Relaxed structures: Li2CaGe

In Li2CaGe, every Li atom was replaced by Na, Ag, In or Hg. Each began in the structure of Li2CaGe, and the atoms and the lattice relaxed within its symmetry.

Li2CaGe (Fm-3m), relaxed in r2SCAN (our DFT code):
{"group": "Fm-3m", "cell": {"a": 6.589}, "sites": [["Ca", "4a", 0, 0, 0], ["Ge", "4b", 0, 0, 0.5], ["Li", "8c", 0.25, 0.25, 0.25]]}

Li2CaGe (Fm-3m), relaxed in PBEsol (our DFT code):
{"group": "Fm-3m", "cell": {"a": 6.544}, "sites": [["Ca", "4a", 0, 0, 0], ["Ge", "4b", 0, 0, 0.5], ["Li", "8c", 0.25, 0.25, 0.25]]}

Li2CaGe (Fm-3m), relaxed in rev-vdW-DF2 (Quantum ESPRESSO):
{"group": "Fm-3m", "cell": {"a": 6.567}, "sites": [["Ca", "4a", 0, 0, 0], ["Ge", "4b", 0, 0, 0.5], ["Li", "8c", 0.25, 0.25, 0.25]]}

Li2CaGe (Fm-3m), relaxed in OFR2 (VASP):
{"group": "Fm-3m", "cell": {"a": 6.539}, "sites": [["Ca", "4a", 0, 0, 0], ["Ge", "4b", 0, 0, 0.5], ["Li", "8c", 0.25, 0.25, 0.25]]}

Li2CaGe (Fm-3m), relaxed in HSEsol (our DFT code):
{"group": "Fm-3m", "cell": {"a": 6.547}, "sites": [["Ca", "4a", 0, 0, 0], ["Ge", "4b", 0, 0, 0.5], ["Li", "8c", 0.25, 0.25, 0.25]]}

Li2CaGe (Fm-3m), relaxed in HSE06 (our DFT code):
{"group": "Fm-3m", "cell": {"a": 6.604}, "sites": [["Ca", "4a", 0, 0, 0], ["Ge", "4b", 0, 0, 0.5], ["Li", "8c", 0.25, 0.25, 0.25]]}

Li2CaGe (Fm-3m), relaxed in vdW-DF-C09 (SIESTA):
{"group": "Fm-3m", "cell": {"a": 6.567}, "sites": [["Ca", "4a", 0, 0, 0], ["Ge", "4b", 0, 0, 0.5], ["Li", "8c", 0.25, 0.25, 0.25]]}

Na2CaGe (Fm-3m), unstable to distortion according to a learned potential, relaxed in PBEsol (our DFT code):
{"group": "Fm-3m", "cell": {"a": 7.239}, "sites": [["Ca", "4a", 0, 0, 0], ["Ge", "4b", 0, 0, 0.5], ["Na", "8c", 0.25, 0.25, 0.25]]}

Na2CaGe (Fm-3m), unstable to distortion according to a learned potential, relaxed in OFR2 (VASP):
{"group": "Fm-3m", "cell": {"a": 7.167}, "sites": [["Ca", "4a", 0, 0, 0], ["Ge", "4b", 0, 0, 0.5], ["Na", "8c", 0.25, 0.25, 0.25]]}

Na2CaGe (Fm-3m), unstable to distortion according to a learned potential, relaxed in HSEsol (our DFT code):
{"group": "Fm-3m", "cell": {"a": 7.22}, "sites": [["Ca", "4a", 0, 0, 0], ["Ge", "4b", 0, 0, 0.5], ["Na", "8c", 0.25, 0.25, 0.25]]}

Na2CaGe (Fm-3m), unstable to distortion according to a learned potential, relaxed in HSE06 (our DFT code):
{"group": "Fm-3m", "cell": {"a": 7.29}, "sites": [["Ca", "4a", 0, 0, 0], ["Ge", "4b", 0, 0, 0.5], ["Na", "8c", 0.25, 0.25, 0.25]]}

Na2CaGe (Fm-3m), unstable to distortion according to a learned potential, relaxed in vdW-DF-C09 (SIESTA):
{"group": "Fm-3m", "cell": {"a": 7.239}, "sites": [["Ca", "4a", 0, 0, 0], ["Ge", "4b", 0, 0, 0.5], ["Na", "8c", 0.25, 0.25, 0.25]]}

Ag2CaGe (Fm-3m), unstable to distortion according to a learned potential, relaxed in PBEsol (our DFT code):
{"group": "Fm-3m", "cell": {"a": 6.752}, "sites": [["Ag", "8c", 0.25, 0.25, 0.25], ["Ca", "4a", 0, 0, 0], ["Ge", "4b", 0, 0, 0.5]]}

Ag2CaGe (Fm-3m), unstable to distortion according to a learned potential, relaxed in OFR2 (VASP):
{"group": "Fm-3m", "cell": {"a": 6.765}, "sites": [["Ag", "8c", 0.25, 0.25, 0.25], ["Ca", "4a", 0, 0, 0], ["Ge", "4b", 0, 0, 0.5]]}

Ag2CaGe (Fm-3m), unstable to distortion according to a learned potential, relaxed in HSEsol (our DFT code):
{"group": "Fm-3m", "cell": {"a": 6.756}, "sites": [["Ag", "8c", 0.25, 0.25, 0.25], ["Ca", "4a", 0, 0, 0], ["Ge", "4b", 0, 0, 0.5]]}

Ag2CaGe (Fm-3m), unstable to distortion according to a learned potential, relaxed in HSE06 (our DFT code):
{"group": "Fm-3m", "cell": {"a": 6.858}, "sites": [["Ag", "8c", 0.25, 0.25, 0.25], ["Ca", "4a", 0, 0, 0], ["Ge", "4b", 0, 0, 0.5]]}

Ag2CaGe (Fm-3m), unstable to distortion according to a learned potential, relaxed in vdW-DF-C09 (SIESTA):
{"group": "Fm-3m", "cell": {"a": 6.77}, "sites": [["Ag", "8c", 0.25, 0.25, 0.25], ["Ca", "4a", 0, 0, 0], ["Ge", "4b", 0, 0, 0.5]]}

In2CaGe (Fm-3m), unstable to distortion according to a learned potential, relaxed in PBEsol (our DFT code):
{"group": "Fm-3m", "cell": {"a": 7.331}, "sites": [["Ca", "4a", 0, 0, 0], ["Ge", "4b", 0, 0, 0.5], ["In", "8c", 0.25, 0.25, 0.25]]}

In2CaGe (Fm-3m), unstable to distortion according to a learned potential, relaxed in OFR2 (VASP):
{"group": "Fm-3m", "cell": {"a": 7.343}, "sites": [["Ca", "4a", 0, 0, 0], ["Ge", "4b", 0, 0, 0.5], ["In", "8c", 0.25, 0.25, 0.25]]}

In2CaGe (Fm-3m), unstable to distortion according to a learned potential, relaxed in HSEsol (our DFT code):
{"group": "Fm-3m", "cell": {"a": 7.358}, "sites": [["Ca", "4a", 0, 0, 0], ["Ge", "4b", 0, 0, 0.5], ["In", "8c", 0.25, 0.25, 0.25]]}

In2CaGe (Fm-3m), unstable to distortion according to a learned potential, relaxed in HSE06 (our DFT code):
{"group": "Fm-3m", "cell": {"a": 7.458}, "sites": [["Ca", "4a", 0, 0, 0], ["Ge", "4b", 0, 0, 0.5], ["In", "8c", 0.25, 0.25, 0.25]]}

In2CaGe (Fm-3m), unstable to distortion according to a learned potential, relaxed in vdW-DF-C09 (SIESTA):
{"group": "Fm-3m", "cell": {"a": 7.397}, "sites": [["Ca", "4a", 0, 0, 0], ["Ge", "4b", 0, 0, 0.5], ["In", "8c", 0.25, 0.25, 0.25]]}

Hg2CaGe (Fm-3m), unstable to distortion according to a learned potential, relaxed in PBEsol (our DFT code):
{"group": "Fm-3m", "cell": {"a": 7.095}, "sites": [["Ca", "4a", 0, 0, 0], ["Ge", "4b", 0, 0, 0.5], ["Hg", "8c", 0.25, 0.25, 0.25]]}

Hg2CaGe (Fm-3m), unstable to distortion according to a learned potential, relaxed in rev-vdW-DF2 (Quantum ESPRESSO):
{"group": "Fm-3m", "cell": {"a": 7.184}, "sites": [["Ca", "4a", 0, 0, 0], ["Ge", "4b", 0, 0, 0.5], ["Hg", "8c", 0.25, 0.25, 0.25]]}

Hg2CaGe (Fm-3m), unstable to distortion according to a learned potential, relaxed in OFR2 (VASP):
{"group": "Fm-3m", "cell": {"a": 7.11}, "sites": [["Ca", "4a", 0, 0, 0], ["Ge", "4b", 0, 0, 0.5], ["Hg", "8c", 0.25, 0.25, 0.25]]}

Hg2CaGe (Fm-3m), unstable to distortion according to a learned potential, relaxed in HSEsol (our DFT code):
{"group": "Fm-3m", "cell": {"a": 7.106}, "sites": [["Ca", "4a", 0, 0, 0], ["Ge", "4b", 0, 0, 0.5], ["Hg", "8c", 0.25, 0.25, 0.25]]}

Hg2CaGe (Fm-3m), unstable to distortion according to a learned potential, relaxed in HSE06 (our DFT code):
{"group": "Fm-3m", "cell": {"a": 7.215}, "sites": [["Ca", "4a", 0, 0, 0], ["Ge", "4b", 0, 0, 0.5], ["Hg", "8c", 0.25, 0.25, 0.25]]}

Hg2CaGe (Fm-3m), unstable to distortion according to a learned potential, relaxed in vdW-DF-C09 (SIESTA):
{"group": "Fm-3m", "cell": {"a": 7.042}, "sites": [["Ca", "4a", 0, 0, 0], ["Ge", "4b", 0, 0, 0.5], ["Hg", "8c", 0.25, 0.25, 0.25]]}

In2CaGe (Fm-3m), held on the lattice of Li2CaGe, relaxed in r2SCAN (our DFT code):
{"group": "Fm-3m", "cell": {"a": 6.589}, "sites": [["Ca", "4a", 0, 0, 0], ["Ge", "4b", 0, 0, 0.5], ["In", "8c", 0.25, 0.25, 0.25]]}

In2CaGe (Fm-3m), held on the lattice of Li2CaGe, relaxed in PBEsol (our DFT code):
{"group": "Fm-3m", "cell": {"a": 6.544}, "sites": [["Ca", "4a", 0, 0, 0], ["Ge", "4b", 0, 0, 0.5], ["In", "8c", 0.25, 0.25, 0.25]]}

In2CaGe (Fm-3m), held on the lattice of Li2CaGe, relaxed in OFR2 (VASP):
{"group": "Fm-3m", "cell": {"a": 6.54}, "sites": [["Ca", "4a", 0, 0, 0], ["Ge", "4b", 0, 0, 0.5], ["In", "8c", 0.25, 0.25, 0.25]]}

In2CaGe (Fm-3m), held on the lattice of Li2CaGe, relaxed in HSEsol (our DFT code):
{"group": "Fm-3m", "cell": {"a": 6.547}, "sites": [["Ca", "4a", 0, 0, 0], ["Ge", "4b", 0, 0, 0.5], ["In", "8c", 0.25, 0.25, 0.25]]}

In2CaGe (Fm-3m), held on the lattice of Li2CaGe, relaxed in HSE06 (our DFT code):
{"group": "Fm-3m", "cell": {"a": 6.604}, "sites": [["Ca", "4a", 0, 0, 0], ["Ge", "4b", 0, 0, 0.5], ["In", "8c", 0.25, 0.25, 0.25]]}

In2CaGe (Fm-3m), held on the lattice of Li2CaGe, relaxed in vdW-DF-C09 (SIESTA):
{"group": "Fm-3m", "cell": {"a": 6.567}, "sites": [["Ca", "4a", 0, 0, 0], ["Ge", "4b", 0, 0, 0.5], ["In", "8c", 0.25, 0.25, 0.25]]}
